Crystal record: Ga4Al3InO12 (R3)

This crystal was derived from GaAlO3 (R-3; itself made from Al2O3 by substitution) by replacing 25% of the Al by In in an ordered pattern.

We optimised the atoms and lattice with plane-wave PBE in Quantum ESPRESSO, keeping the symmetry. We then ran r2SCAN (VASP) on the result. For comparison we relaxed it with the machine-learned potential MACE-MPA-0.

Computing times, on virtual CPUs of a shared server
Method | k-points | One run
PBE (Quantum ESPRESSO) | 5×5×5 | 3.5 min on 8 CPUs
r2SCAN (VASP) | 5×5×5 | not given
MACE-MPA-0 | n/a | under 1 s on 1 CPU
One run is the wall time to compute the 20-atom cell from scratch, at fixed geometry with those k-points, plus any analysis of its bands, orbitals and charges, which differs between methods.

data_Ga4Al3InO12
_symmetry_space_group_name_H-M 'R3'
_symmetry_Int_Tables_number 146
_cell_length_a 5.03
_cell_length_b 5.03
_cell_length_c 27.097
_cell_angle_alpha 90
_cell_angle_beta 90
_cell_angle_gamma 120
loop_
_atom_site_label
_atom_site_fract_x
_atom_site_fract_y
_atom_site_fract_z
O1 0.0203 0.368 0.0395
O2 0.3407 0.0241 0.2106
O3 0.2662 0.3013 0.1249
O4 0.3259 0.358 0.2943
In1 0 0 0.8197
Al1 0 0 0.3242
Al2 0 0 0.6738
Al3 0 0 0.177
Ga1 0 0 0.9303
Ga2 0 0 0.4255
Ga3 0 0 0.5718
Ga4 0 0 0.0695

Property | Method and value
Band gap (eV) | PBE gives 3.06, r2SCAN gives 3.72
Formation energy (eV/atom) | PBE gives −2.161, MACE-MPA-0 gives −2.360
Volume per atom (Å³) | PBE gives 9.89, MACE-MPA-0 gives 9.87
Bulk modulus (GPa) | MACE-MPA-0 gives 201
Harmonic-mean electron mass (m_e) | PBE gives 0.277

In PBE the gap is nearly direct in this ordered cell; the valence edge is mainly O p; the conduction edge is mainly O s and Ga s.

At 0 K, MACE-MPA-0 finds no imaginary vibration in a supercell of 80 atoms. Its PBE energy of mixing from GaAlO3 and GaInO3 in the R-3 structure is +33 meV/atom.